Relaxed structures: TiC

In TiC, a fraction x of the C atoms was replaced by Si. Every composition used one cell of 8 atoms with 4 of these sites, and the atoms and the lattice relaxed.

Ti4SiC3 (Pm-3m), relaxed in PBEsol (our DFT code):
{"group": "Pm-3m", "cell": {"a": 4.498}, "sites": [["C", "3d", 0, 0, 0.5], ["Si", "1b", 0.5, 0.5, 0.5], ["Ti", "1a", 0, 0, 0], ["Ti", "3c", 0, 0.5, 0.5]]}

Ti4SiC3 (Pm-3m), relaxed in HSE06 (our DFT code):
{"group": "Pm-3m", "cell": {"a": 4.512}, "sites": [["C", "3d", 0, 0, 0.5], ["Si", "1b", 0.5, 0.5, 0.5], ["Ti", "1a", 0, 0, 0], ["Ti", "3c", 0, 0.5, 0.5]]}

Ti2SiC (P4/mmm), relaxed in PBEsol (our DFT code):
{"group": "P4/mmm", "cell": {"a": 3.312, "c": 4.715}, "sites": [["C", "1c", 0.5, 0.5, 0], ["Si", "1b", 0, 0, 0.5], ["Ti", "1a", 0, 0, 0], ["Ti", "1d", 0.5, 0.5, 0.5]]}

Ti2SiC (P4/mmm), relaxed in WC (GPAW):
{"group": "P4/mmm", "cell": {"a": 3.319, "c": 4.725}, "sites": [["C", "1c", 0.5, 0.5, 0], ["Si", "1b", 0, 0, 0.5], ["Ti", "1a", 0, 0, 0], ["Ti", "1d", 0.5, 0.5, 0.5]]}

Ti2SiC (P4/mmm), relaxed in MS-B86bl (VASP):
{"group": "P4/mmm", "cell": {"a": 3.351, "c": 4.777}, "sites": [["C", "1c", 0.5, 0.5, 0], ["Si", "1b", 0, 0, 0.5], ["Ti", "1a", 0, 0, 0], ["Ti", "1d", 0.5, 0.5, 0.5]]}

Ti2SiC (P4/mmm), relaxed in SCAN (VASP):
{"group": "P4/mmm", "cell": {"a": 3.338, "c": 4.758}, "sites": [["C", "1c", 0.5, 0.5, 0], ["Si", "1b", 0, 0, 0.5], ["Ti", "1a", 0, 0, 0], ["Ti", "1d", 0.5, 0.5, 0.5]]}

Ti2SiC (P4/mmm), relaxed in HSE06 (our DFT code):
{"group": "P4/mmm", "cell": {"a": 3.319, "c": 4.747}, "sites": [["C", "1c", 0.5, 0.5, 0], ["Si", "1b", 0, 0, 0.5], ["Ti", "1a", 0, 0, 0], ["Ti", "1d", 0.5, 0.5, 0.5]]}

Ti2SiC (P4/mmm), relaxed in LDA (SIESTA):
{"group": "P4/mmm", "cell": {"a": 3.284, "c": 4.677}, "sites": [["C", "1c", 0.5, 0.5, 0], ["Si", "1b", 0, 0, 0.5], ["Ti", "1a", 0, 0, 0], ["Ti", "1d", 0.5, 0.5, 0.5]]}

Ti4Si3C (Pm-3m), unstable to distortion according to a learned potential, relaxed in PBEsol (our DFT code):
{"group": "Pm-3m", "cell": {"a": 4.876}, "sites": [["C", "1a", 0, 0, 0], ["Si", "3c", 0, 0.5, 0.5], ["Ti", "1b", 0.5, 0.5, 0.5], ["Ti", "3d", 0, 0, 0.5]]}

Ti4Si3C (Pm-3m), unstable to distortion according to a learned potential, relaxed in HSE06 (our DFT code):
{"group": "Pm-3m", "cell": {"a": 4.895}, "sites": [["C", "1a", 0, 0, 0], ["Si", "3c", 0, 0.5, 0.5], ["Ti", "1b", 0.5, 0.5, 0.5], ["Ti", "3d", 0, 0, 0.5]]}

TiSi (Fm-3m), relaxed in r2SCAN (our DFT code):
{"group": "Fm-3m", "cell": {"a": 5.089}, "sites": [["Si", "4b", 0, 0, 0.5], ["Ti", "4a", 0, 0, 0]]}

TiSi (Fm-3m), relaxed in MS-B86bl (VASP):
{"group": "Fm-3m", "cell": {"a": 5.105}, "sites": [["Si", "4b", 0, 0, 0.5], ["Ti", "4a", 0, 0, 0]]}

TiSi (Fm-3m), relaxed in HSE06 (our DFT code):
{"group": "Fm-3m", "cell": {"a": 5.064}, "sites": [["Si", "4b", 0, 0, 0.5], ["Ti", "4a", 0, 0, 0]]}
